Relaxed structures: TaV2

A uniaxial stress strained TaV2 along [110]. Positive strain is tensile. The atoms and the rest of the lattice relaxed, so that the only stress is the imposed one.

TaV2 (Fd-3m), -1% uniaxial strain along [110], relaxed in r2SCAN (our DFT code):
{"group": "Imma", "cell": {"a": 4.971, "b": 5.05, "c": 7.122}, "sites": [["Ta", "4e", 0, 0.25, 0.3752], ["V", "4a", 0, 0, 0], ["V", "4d", 0.25, 0.25, 0.75]]}

TaV2 (Fd-3m), -1% uniaxial strain along [110], relaxed in PBEsol (our DFT code):
{"group": "Imma", "cell": {"a": 4.936, "b": 5.012, "c": 7.074}, "sites": [["Ta", "4e", 0, 0.25, 0.3751], ["V", "4a", 0, 0, 0], ["V", "4d", 0.25, 0.25, 0.75]]}

TaV2 (Fd-3m), -1% uniaxial strain along [110], relaxed in r2SCAN+SOC (our DFT code):
{"group": "Imma", "cell": {"a": 4.966, "b": 5.043, "c": 7.117}, "sites": [["Ta", "4e", 0, 0.25, 0.3751], ["V", "4a", 0, 0, 0], ["V", "4d", 0.25, 0.25, 0.75]]}

TaV2 (Fd-3m), -1% uniaxial strain along [110], relaxed in mBEEF (VASP):
{"group": "Imma", "cell": {"a": 4.943, "b": 5.019, "c": 7.082}, "sites": [["Ta", "4e", 0, 0.25, 0.3751], ["V", "4a", 0, 0, 0], ["V", "4d", 0.25, 0.25, 0.75]]}

TaV2 (Fd-3m), -1% uniaxial strain along [110], relaxed in HSE06 (our DFT code):
{"group": "Imma", "cell": {"a": 4.953, "b": 5.043, "c": 7.089}, "sites": [["Ta", "4e", 0, 0.25, 0.3753], ["V", "4a", 0, 0, 0], ["V", "4d", 0.25, 0.25, 0.75]]}

TaV2 (Fd-3m), -1% uniaxial strain along [110], relaxed in HISS (our DFT code):
{"group": "Imma", "cell": {"a": 4.937, "b": 5.027, "c": 7.065}, "sites": [["Ta", "4e", 0, 0.25, 0.3752], ["V", "4a", 0, 0, 0], ["V", "4d", 0.25, 0.25, 0.75]]}

TaV2 (Fd-3m), -2% uniaxial strain along [110], relaxed in r2SCAN (our DFT code):
{"group": "Imma", "cell": {"a": 4.92, "b": 5.074, "c": 7.15}, "sites": [["Ta", "4e", 0, 0.25, 0.3753], ["V", "4a", 0, 0, 0], ["V", "4d", 0.25, 0.25, 0.75]]}

TaV2 (Fd-3m), -2% uniaxial strain along [110], relaxed in PBEsol (our DFT code):
{"group": "Imma", "cell": {"a": 4.886, "b": 5.036, "c": 7.101}, "sites": [["Ta", "4e", 0, 0.25, 0.3753], ["V", "4a", 0, 0, 0], ["V", "4d", 0.25, 0.25, 0.75]]}

TaV2 (Fd-3m), -2% uniaxial strain along [110], relaxed in r2SCAN+SOC (our DFT code):
{"group": "Imma", "cell": {"a": 4.916, "b": 5.067, "c": 7.143}, "sites": [["Ta", "4e", 0, 0.25, 0.3753], ["V", "4a", 0, 0, 0], ["V", "4d", 0.25, 0.25, 0.75]]}

TaV2 (Fd-3m), -2% uniaxial strain along [110], relaxed in mBEEF (VASP):
{"group": "Imma", "cell": {"a": 4.893, "b": 5.043, "c": 7.105}, "sites": [["Ta", "4e", 0, 0.25, 0.3751], ["V", "4a", 0, 0, 0], ["V", "4d", 0.25, 0.25, 0.75]]}

TaV2 (Fd-3m), -2% uniaxial strain along [110], relaxed in HSE06 (our DFT code):
{"group": "Imma", "cell": {"a": 4.903, "b": 5.067, "c": 7.119}, "sites": [["Ta", "4e", 0, 0.25, 0.3755], ["V", "4a", 0, 0, 0], ["V", "4d", 0.25, 0.25, 0.75]]}

TaV2 (Fd-3m), -2% uniaxial strain along [110], relaxed in HISS (our DFT code):
{"group": "Imma", "cell": {"a": 4.887, "b": 5.059, "c": 7.085}, "sites": [["Ta", "4e", 0, 0.25, 0.3754], ["V", "4a", 0, 0, 0], ["V", "4d", 0.25, 0.25, 0.75]]}

TaV2 (Fd-3m), -3% uniaxial strain along [110], relaxed in r2SCAN (our DFT code):
{"group": "Imma", "cell": {"a": 4.87, "b": 5.094, "c": 7.182}, "sites": [["Ta", "4e", 0, 0.25, 0.3754], ["V", "4a", 0, 0, 0], ["V", "4d", 0.25, 0.25, 0.75]]}

TaV2 (Fd-3m), -3% uniaxial strain along [110], relaxed in PBEsol (our DFT code):
{"group": "Imma", "cell": {"a": 4.836, "b": 5.057, "c": 7.131}, "sites": [["Ta", "4e", 0, 0.25, 0.3754], ["V", "4a", 0, 0, 0], ["V", "4d", 0.25, 0.25, 0.75]]}

TaV2 (Fd-3m), -3% uniaxial strain along [110], relaxed in r2SCAN+SOC (our DFT code):
{"group": "Imma", "cell": {"a": 4.866, "b": 5.089, "c": 7.173}, "sites": [["Ta", "4e", 0, 0.25, 0.3754], ["V", "4a", 0, 0, 0], ["V", "4d", 0.25, 0.25, 0.75]]}

TaV2 (Fd-3m), -3% uniaxial strain along [110], relaxed in mBEEF (VASP):
{"group": "Imma", "cell": {"a": 4.843, "b": 5.065, "c": 7.131}, "sites": [["Ta", "4e", 0, 0.25, 0.3752], ["V", "4a", 0, 0, 0], ["V", "4d", 0.25, 0.25, 0.75]]}

TaV2 (Fd-3m), -3% uniaxial strain along [110], relaxed in HSE06 (our DFT code):
{"group": "Imma", "cell": {"a": 4.853, "b": 5.086, "c": 7.151}, "sites": [["Ta", "4e", 0, 0.25, 0.3756], ["V", "4a", 0, 0, 0], ["V", "4d", 0.25, 0.25, 0.75]]}

TaV2 (Fd-3m), -3% uniaxial strain along [110], relaxed in HISS (our DFT code):
{"group": "Imma", "cell": {"a": 4.838, "b": 5.079, "c": 7.117}, "sites": [["Ta", "4e", 0, 0.25, 0.3755], ["V", "4a", 0, 0, 0], ["V", "4d", 0.25, 0.25, 0.75]]}

TaV2 (Fd-3m), -3% uniaxial strain along [110], other dimensions held, relaxed in r2SCAN (our DFT code):
{"group": "Imma", "cell": {"a": 4.87, "b": 5.021, "c": 7.101}, "sites": [["Ta", "4e", 0, 0.25, 0.3753], ["V", "4a", 0, 0, 0], ["V", "4d", 0.25, 0.25, 0.75]]}

TaV2 (Fd-3m), -3% uniaxial strain along [110], other dimensions held, relaxed in PBEsol (our DFT code):
{"group": "Imma", "cell": {"a": 4.836, "b": 4.985, "c": 7.05}, "sites": [["Ta", "4e", 0, 0.25, 0.3752], ["V", "4a", 0, 0, 0], ["V", "4d", 0.25, 0.25, 0.75]]}

TaV2 (Fd-3m), -3% uniaxial strain along [110], other dimensions held, relaxed in r2SCAN+SOC (our DFT code):
{"group": "Imma", "cell": {"a": 4.866, "b": 5.016, "c": 7.094}, "sites": [["Ta", "4e", 0, 0.25, 0.3753], ["V", "4a", 0, 0, 0], ["V", "4d", 0.25, 0.25, 0.75]]}

TaV2 (Fd-3m), -3% uniaxial strain along [110], other dimensions held, relaxed in mBEEF (VASP):
{"group": "Imma", "cell": {"a": 4.843, "b": 4.992, "c": 7.06}, "sites": [["Ta", "4e", 0, 0.25, 0.3751], ["V", "4a", 0, 0, 0], ["V", "4d", 0.25, 0.25, 0.75]]}

TaV2 (Fd-3m), -3% uniaxial strain along [110], other dimensions held, relaxed in HSE06 (our DFT code):
{"group": "Imma", "cell": {"a": 4.853, "b": 5.003, "c": 7.075}, "sites": [["Ta", "4e", 0, 0.25, 0.3755], ["V", "4a", 0, 0, 0], ["V", "4d", 0.25, 0.25, 0.75]]}

TaV2 (Fd-3m), -3% uniaxial strain along [110], other dimensions held, relaxed in HISS (our DFT code):
{"group": "Imma", "cell": {"a": 4.838, "b": 4.987, "c": 7.053}, "sites": [["Ta", "4e", 0, 0.25, 0.3754], ["V", "4a", 0, 0, 0], ["V", "4d", 0.25, 0.25, 0.75]]}
